Relaxed structures: Ga6AsSb5

In Ga6AsSb5, a fraction x of the Ga atoms was replaced by In. Every composition used one cell of 12 atoms with 6 of these sites, and the atoms and the lattice relaxed.

InGa5AsSb5 (Cm), relaxed in PBE (VASP):
{"group": "Cm", "cell": {"a": 19.077, "b": 4.394, "c": 8.808, "beta": 103.36}, "sites": [["As", "2a", 0.2518, 0.5, 0.623], ["Ga", "2a", 0.1707, 0.5, 0.3516], ["Ga", "2a", 0.1738, 0.5, 0.8205], ["Ga", "2a", 0.3253, 0, 0.6588], ["Ga", "2a", 0.3308, 0, 0.1693], ["Ga", "2a", 0.4984, 0.5, 0.5021], ["In", "2a", 0.0023, 0, 0.9984], ["Sb", "2a", 0.0872, 0, 0.3079], ["Sb", "2a", 0.0904, 0, 0.7808], ["Sb", "2a", 0.2477, 0.5, 0.1264], ["Sb", "2a", 0.4074, 0, 0.9509], ["Sb", "2a", 0.4144, 0, 0.4602]]}

In3Ga3AsSb5 (Cm), relaxed in r2SCAN (VASP):
{"group": "Cm", "cell": {"a": 19.346, "b": 4.436, "c": 8.861, "beta": 103.23}, "sites": [["As", "2a", 0.2576, 0, 0.3777], ["Ga", "2a", 0.1698, 0.5, 0.8362], ["Ga", "2a", 0.3271, 0, 0.6549], ["Ga", "2a", 0.3288, 0, 0.1731], ["In", "2a", 0.1781, 0.5, 0.3375], ["In", "2a", 0.4968, 0.5, 0.9968], ["In", "2a", 0.4998, 0.5, 0.5016], ["Sb", "2a", 0.0879, 0.5, 0.0378], ["Sb", "2a", 0.0903, 0.5, 0.5512], ["Sb", "2a", 0.2497, 0, 0.8761], ["Sb", "2a", 0.4061, 0.5, 0.7003], ["Sb", "2a", 0.4081, 0.5, 0.2068]]}

In3Ga3AsSb5 (Cm), relaxed in PBE (VASP):
{"group": "Cm", "cell": {"a": 19.575, "b": 4.496, "c": 8.98, "beta": 103.25}, "sites": [["As", "2a", 0.2573, 0, 0.3775], ["Ga", "2a", 0.1698, 0.5, 0.8362], ["Ga", "2a", 0.3273, 0, 0.6549], ["Ga", "2a", 0.3289, 0, 0.1732], ["In", "2a", 0.1778, 0.5, 0.3374], ["In", "2a", 0.4969, 0.5, 0.9967], ["In", "2a", 0.4998, 0.5, 0.5016], ["Sb", "2a", 0.0878, 0.5, 0.0377], ["Sb", "2a", 0.0901, 0.5, 0.5512], ["Sb", "2a", 0.2497, 0, 0.8761], ["Sb", "2a", 0.4063, 0.5, 0.7004], ["Sb", "2a", 0.4083, 0.5, 0.2069]]}

In3Ga3AsSb5 (Cm), relaxed in PBE+D3 (CP2K):
{"group": "Cm", "cell": {"a": 19.474, "b": 4.475, "c": 8.934, "beta": 103.24}, "sites": [["As", "2a", 0.2575, 0, 0.3773], ["Ga", "2a", 0.1698, 0.5, 0.8368], ["Ga", "2a", 0.3272, 0, 0.6556], ["Ga", "2a", 0.3289, 0, 0.1713], ["In", "2a", 0.1781, 0.5, 0.3379], ["In", "2a", 0.4969, 0.5, 0.9968], ["In", "2a", 0.4997, 0.5, 0.5016], ["Sb", "2a", 0.0878, 0.5, 0.0388], ["Sb", "2a", 0.0901, 0.5, 0.551], ["Sb", "2a", 0.2495, 0, 0.8757], ["Sb", "2a", 0.4063, 0.5, 0.7007], ["Sb", "2a", 0.4083, 0.5, 0.2067]]}

In5GaAsSb5 (Cm), relaxed in PBE (VASP):
{"group": "Cm", "cell": {"a": 19.926, "b": 4.598, "c": 9.216, "beta": 103.36}, "sites": [["As", "2a", 0.2419, 0, 0.3719], ["Ga", "2a", 0.1729, 0.5, 0.3363], ["In", "2a", 0.0045, 0, 0.4951], ["In", "2a", 0.1667, 0.5, 0.8349], ["In", "2a", 0.3258, 0, 0.1795], ["In", "2a", 0.3295, 0, 0.6476], ["In", "2a", 0.4989, 0.5, 0.0055], ["Sb", "2a", 0.0874, 0.5, 0.0573], ["Sb", "2a", 0.0907, 0.5, 0.5327], ["Sb", "2a", 0.2518, 0, 0.8747], ["Sb", "2a", 0.412, 0.5, 0.212], ["Sb", "2a", 0.418, 0.5, 0.7025]]}

In5GaAsSb5 (Cm), relaxed in PBE+D3 (CP2K):
{"group": "Cm", "cell": {"a": 19.804, "b": 4.573, "c": 9.169, "beta": 103.37}, "sites": [["As", "2a", 0.2417, 0, 0.372], ["Ga", "2a", 0.1732, 0.5, 0.3367], ["In", "2a", 0.0047, 0, 0.4947], ["In", "2a", 0.1665, 0.5, 0.8353], ["In", "2a", 0.3256, 0, 0.1794], ["In", "2a", 0.3296, 0, 0.6472], ["In", "2a", 0.4987, 0.5, 0.0055], ["Sb", "2a", 0.0873, 0.5, 0.0578], ["Sb", "2a", 0.0909, 0.5, 0.5329], ["Sb", "2a", 0.2519, 0, 0.8744], ["Sb", "2a", 0.4117, 0.5, 0.2119], ["Sb", "2a", 0.4182, 0.5, 0.7023]]}

In6AsSb5 (Cm), relaxed in PBE (VASP):
{"group": "Cm", "cell": {"a": 20.152, "b": 4.649, "c": 9.301, "beta": 103.34}, "sites": [["As", "2a", 0.2503, 0.5, 0.6251], ["In", "2a", 0.002, 0, 0.9988], ["In", "2a", 0.1699, 0.5, 0.3464], ["In", "2a", 0.1709, 0.5, 0.8237], ["In", "2a", 0.3259, 0, 0.6639], ["In", "2a", 0.3337, 0, 0.1656], ["In", "2a", 0.4981, 0.5, 0.5017], ["Sb", "2a", 0.0841, 0, 0.2964], ["Sb", "2a", 0.0861, 0, 0.7891], ["Sb", "2a", 0.2494, 0.5, 0.1246], ["Sb", "2a", 0.4135, 0, 0.4607], ["Sb", "2a", 0.4161, 0, 0.954]]}

In6AsSb5 (Cm), relaxed in PBE+D3 (CP2K):
{"group": "Cm", "cell": {"a": 20.027, "b": 4.623, "c": 9.25, "beta": 103.35}, "sites": [["As", "2a", 0.2496, 0, 0.3749], ["In", "2a", 0.0021, 0, 0.4981], ["In", "2a", 0.1662, 0.5, 0.8348], ["In", "2a", 0.1743, 0.5, 0.336], ["In", "2a", 0.3291, 0, 0.176], ["In", "2a", 0.3302, 0, 0.6537], ["In", "2a", 0.4978, 0.5, 0.001], ["Sb", "2a", 0.0838, 0.5, 0.0464], ["Sb", "2a", 0.0867, 0.5, 0.5393], ["Sb", "2a", 0.2506, 0, 0.8754], ["Sb", "2a", 0.4138, 0.5, 0.2109], ["Sb", "2a", 0.4159, 0.5, 0.7034]]}
